Crystal record: MgCdRh8Zn4Sn2 (I4/mmm)

This crystal was modelled from MgRh4Zn2Ge (P4/mmm) by replacing 50% of the Mg by Cd in an ordered pattern, then replacing Ge by Sn.

The geometry is from r2SCAN (500 eV cutoff) under symmetry constraints. Values from the hybrid HSE06, PBEsol and the machine-learned potential SevenNet-l3i5 follow a separate relaxation.

Computing times, on virtual CPUs of a shared AMD EPYC server
Method | k-points | One run
r2SCAN | 6×6×6 | 81 s on 1 CPU
PBEsol | 6×6×6 | 78 s on 1 CPU
r2SCAN+D3(BJ)-ATM+SOC | 6×6×6 | 72 s on 4 CPUs
HSE06 | 6×6×6 | 42 s on 16 CPUs
HISS | 6×6×6 | 51 s on 16 CPUs
SevenNet-l3i5 | n/a | under 1 s on 1 CPU
PBEsol+DMFT (w2dynamics) | 6×6×6 | not given
One run is the wall time to compute the 16-atom cell from scratch, at fixed geometry with those k-points, plus any analysis of its bands, orbitals and charges, which differs between methods. DMFT's k-points and times are for primitive cells, which can have fewer atoms, and one run covers its bands and all the iterations of its loop.

HSE06 tends to make a metal's bands too wide and its moments too large, so a GGA is often nearer to measurement. The density of states is a broadened average over interpolated bands, and can be 20% or more from the value at the Fermi level itself.

data_MgCdRh8Zn4Sn2
_symmetry_space_group_name_H-M 'I4/mmm'
_symmetry_Int_Tables_number 139
_cell_length_a 6.168
_cell_length_b 6.168
_cell_length_c 12.306
_cell_angle_alpha 90
_cell_angle_beta 90
_cell_angle_gamma 90
loop_
_atom_site_label
_atom_site_fract_x
_atom_site_fract_y
_atom_site_fract_z
Cd1 0 0 0
Mg1 0 0 0.5
Zn1 0 0 0.2497
Zn2 0 0.5 0
Sn1 0 0.5 0.25
Rh1 0.2528 0.2528 0.1265

At 0 K, PBEsol finds no imaginary vibration at the zone centre.

Property | Method and value
Formation energy (eV/atom) | r2SCAN gives −0.489, HSE06 gives −0.646, PBEsol gives −0.446, SevenNet-l3i5 gives −0.459
Volume per atom (Å³) | r2SCAN gives 14.63, HSE06 gives 14.62, PBEsol gives 14.45, SevenNet-l3i5 gives 15.15
Bulk modulus (GPa) | r2SCAN gives 177, PBEsol gives 181, SevenNet-l3i5 gives 170
Density of states within 0.4 eV of E_F (states/eV per atom) | r2SCAN gives 0.33, HSE06 gives 0.27, PBEsol gives 0.36
Shear modulus (GPa) | r2SCAN gives 78, PBEsol gives 78, SevenNet-l3i5 gives 34
Debye temperature from elasticity (K) | r2SCAN gives 373, PBEsol gives 372, SevenNet-l3i5 gives 250

It has no band gap in r2SCAN, and the states at the Fermi level are mainly Rh d. It has none in HSE06 or HISS either. Dynamical mean-field theory (PBEsol+DMFT in w2dynamics; U = 4.5 eV and J = 0.67 eV on Rh d) describes the paramagnet at 600 K. Such results depend on U and J. The paramagnet is a Fermi liquid. It has a mass enhancement of 1.1 and no large unscreened d moment.